Relaxed structures: Ba2HgAsBi

Films of Ba2HgAsBi were cut with (100) or (110) faces. Each has the bulk's composition, and bare surfaces. Indices refer to the conventional cell of the ordered crystal (Cmc21). The in-plane lattice was held at the bulk's, and all atoms relaxed.

The (100) surface of Ba2HgAsBi (Cmc21), 9.6 Å film, relaxed in PBEsol:
40
Lattice="17.2482 0 0 0 8.3673 0 0 0 20.1627" pbc="T T F"
Bi 15.883 1.848 6.391
As 11.132 2.194 6.373
Ba 8.299 4.063 6.423
Bi 1.365 6.032 6.391
As 6.116 6.378 6.373
Ba 8.949 8.247 6.423
Ba 4.24 0.456 6.693
Ba 13.008 4.639 6.693
Hg 1.217 3.097 6.873
Hg 16.031 7.281 6.873
Bi 7.039 1.789 8.646
Bi 10.209 5.973 8.646
Ba 13.287 0.881 8.723
Ba 3.961 5.064 8.723
Hg 10.397 2.847 8.808
Hg 6.852 7.031 8.808
As 2.86 2.153 8.988
As 14.388 6.337 8.988
Ba 0.553 0.108 9.212
Ba 16.695 4.292 9.212
Ba 9.177 0.108 10.95
Ba 8.071 4.292 10.95
As 11.485 2.153 11.175
As 5.764 6.337 11.175
Ba 4.663 0.881 11.44
Hg 1.773 2.847 11.354
Ba 12.585 5.064 11.44
Hg 15.476 7.031 11.354
Bi 15.663 1.789 11.516
Bi 1.585 5.973 11.516
Hg 9.841 3.097 13.29
Hg 7.407 7.281 13.29
Ba 12.865 0.456 13.47
Ba 4.384 4.639 13.47
Ba 16.924 4.063 13.739
Ba 0.325 8.247 13.739
Bi 7.259 1.848 13.771
As 2.508 2.194 13.79
Bi 9.989 6.032 13.771
As 14.74 6.378 13.79

The (110) surface of Ba2HgAsBi (Cmc21), 9.2 Å film, relaxed in PBEsol:
20
Lattice="8.3673 0 0 0 8.9485 0 0 0 21.911" pbc="T T F"
Ba 4.316 0.271 6.431
As 6.095 2.592 7.127
Ba 0.559 3.694 7.473
Bi 6.001 6.774 8.097
Hg 7.217 0.555 8.306
Hg 3.025 6.742 8.523
Bi 1.805 0.588 8.75
Ba 5.048 3.791 9.905
As 2.038 4.829 10.034
Ba 0.068 7.146 10.678
Ba 4.252 8.203 11.233
As 6.221 1.571 11.877
Ba 0.864 2.61 12.006
Bi 5.988 5.813 13.161
Hg 7.209 8.607 13.388
Hg 3.033 5.846 13.605
Bi 1.818 8.576 13.814
Ba 4.743 2.707 14.438
As 1.912 3.808 14.784
Ba 0.132 6.129 15.48

The (110) surface of Ba2HgAsBi (Cmc21), 9.2 Å film, relaxed in r2SCAN:
20
Lattice="8.4975 0 0 0 9.1175 0 0 0 21.911" pbc="T T F"
Ba 4.387 0.223 6.359
As 6.203 2.55 7.07
Ba 0.567 3.67 7.395
Bi 6.079 6.868 8.055
Hg 7.365 0.479 8.171
Hg 3.093 6.824 8.523
Bi 1.821 0.516 8.682
Ba 5.111 3.837 9.853
As 2.041 4.886 9.966
Ba 0.067 7.242 10.664
Ba 4.316 8.397 11.247
As 6.29 1.636 11.945
Ba 0.862 2.684 12.058
Bi 6.07 6.006 13.229
Hg 7.342 8.815 13.388
Hg 3.116 6.043 13.74
Bi 1.831 8.771 13.856
Ba 4.816 2.851 14.516
As 1.954 3.972 14.841
Ba 0.138 6.299 15.552
